Relaxed structures: HFeO2

In HFeO2, one Fe atom in 8 was replaced by Ti, Zn or Ga. All runs used one cell of 32 atoms, in which the atoms and the lattice relaxed.

HFeO2 (Pmn21), spin-polarized, relaxed in PBEsol:
{"group": "Pmn2_1", "cell": {"a": 2.773, "b": 4.205, "c": 4.686}, "sites": [["Fe", "2a", 0, 0.7377, 0.0096], ["H", "2a", 0, 0.7836, 0.4985], ["O", "2a", 0, 0.5115, 0.6629], ["O", "2a", 0, 0.9869, 0.3609]]}

Zn substituting for Fe in HFeO2 (Pmn21), 1 in 8, spin-polarized, relaxed in PBEsol:
32
Lattice="0 4.2445 4.7371 0 -4.2111 4.7072 5.6154 -4.2278 -0.015" pbc="T T T"
H 4.152 -3.046 0.122
O 0 -0.034 1.723
H 0 -0.945 2.311
H 2.805 -0.944 2.34
Fe 1.431 -3.143 2.41
Fe 4.155 -3.146 2.419
Fe 1.461 1.082 2.434
O 0 -2.13 3.024
O 2.821 -2.056 3.128
O 0 2.103 3.114
O 1.379 -4.197 4.01
O 4.099 -4.149 4.036
O 4.236 0.031 4.025
O 1.517 0.079 4.051
Fe 2.708 -5.299 4.721
H 4.151 -3.328 4.691
Zn 0 -1.077 4.733
Fe 2.907 -1.071 4.736
H 1.465 0.9 4.706
Fe 0 3.146 4.739
H 1.464 -3.03 4.844
O 4.097 -6.424 5.464
O 1.518 -2.196 5.479
O 4.232 -2.151 5.489
O 1.383 2.077 5.504
O 2.792 -4.293 6.404
O 2.824 -0.065 6.419
O 0 0.018 6.486
Fe 4.184 -3.126 7.132
H 2.811 -0.927 7.062
H 0 -0.847 7.08
O 2.794 -2.039 7.85

Ga substituting for Fe in HFeO2 (Pmn21), 1 in 8, spin-polarized, relaxed in PBEsol (doubtful):
32
Lattice="0 4.2081 4.7185 0 -4.2038 4.7147 5.6076 -4.2059 -0.0019" pbc="T T T"
O 0 -0.029 1.705
H 0 -0.924 2.314
Fe 1.442 -3.103 2.402
Fe 4.176 -3.106 2.407
H 2.805 -0.92 2.355
O 0 -2.075 3.067
O 2.824 -2.045 3.139
O 0 2.138 3.113
O 4.166 -4.156 4.058
O 1.39 -4.137 4.054
O 1.442 0.05 4.059
O 4.217 0.069 4.056
H 1.414 -3.265 4.715
H 4.18 -3.312 4.699
H 1.427 0.894 4.701
H 4.194 0.941 4.717
Fe 2.741 -5.301 4.761
Ga 0 -1.12 4.761
Fe 2.867 -1.095 4.763
Fe 0 3.104 4.76
O 4.145 -6.369 5.472
O 1.462 -2.163 5.474
O 4.22 -2.15 5.493
O 1.388 2.056 5.495
O 2.788 -4.272 6.422
O 2.819 -0.066 6.424
O 0 -0.011 6.459
Fe 1.432 -3.104 7.124
Fe 4.165 -3.1 7.118
H 0 -0.869 7.096
H 2.803 -0.918 7.072
O 2.783 -2.043 7.856
